Orthorhombic AuAg8In2Sb from first principles

The starting structure is that of Ag3In (Pm-3m), with 1/9 of the Ag replaced by Sb and 1/3 of the In replaced by Au in one ordered arrangement.

The geometry is from PBE (VASP, 450 eV cutoff) under symmetry constraints. Values from the machine-learned potential MACE-MPA-0 follow a separate relaxation.

Computing times, on virtual CPUs of a shared server
Method | k-points | One run
PBE (VASP) | 8×6×6 | 2.9 min on 6 CPUs
MACE-MPA-0 | n/a | under 1 s on 1 CPU
One run is the wall time to compute the 12-atom cell from scratch, at fixed geometry with those k-points, plus any analysis of its bands, orbitals and charges, which differs between methods.

The density of states is a broadened average over interpolated bands, and can be 20% or more from the value at the Fermi level itself. The k-mesh alone can make changes of about 3% in the density of states, so its trend here is hardly resolved.

Formation energy (eV/atom): PBE gives −0.006, MACE-MPA-0 gives −0.011
Volume per atom (Å³): PBE gives 19.52, MACE-MPA-0 gives 19.58
Bulk modulus (GPa): MACE-MPA-0 gives 70
Density of states within 0.4 eV of E_F (states/eV per atom): PBE gives 0.31

It has no band gap in PBE.

At 0 K, MACE-MPA-0 finds no imaginary vibration in a supercell of 48 atoms.

{"space_group": "Amm2 (No. 38)", "abc_angstrom": [4.186, 6.155, 18.179], "angles": [90, 90, 90], "sites": [["Ag", "4e", 0.5, 0.255, 0.4117], ["Ag", "2a", 0, 0, 0.831], ["Ag", "4e", 0.5, 0.256, 0.2485], ["Ag", "2a", 0, 0, 0.1665], ["Ag", "4e", 0.5, 0.2418, 0.0894], ["In", "2a", 0, 0, 0.9986], ["In", "2a", 0, 0, 0.327], ["Sb", "2a", 0, 0, 0.5077], ["Au", "2a", 0, 0, 0.6699]]}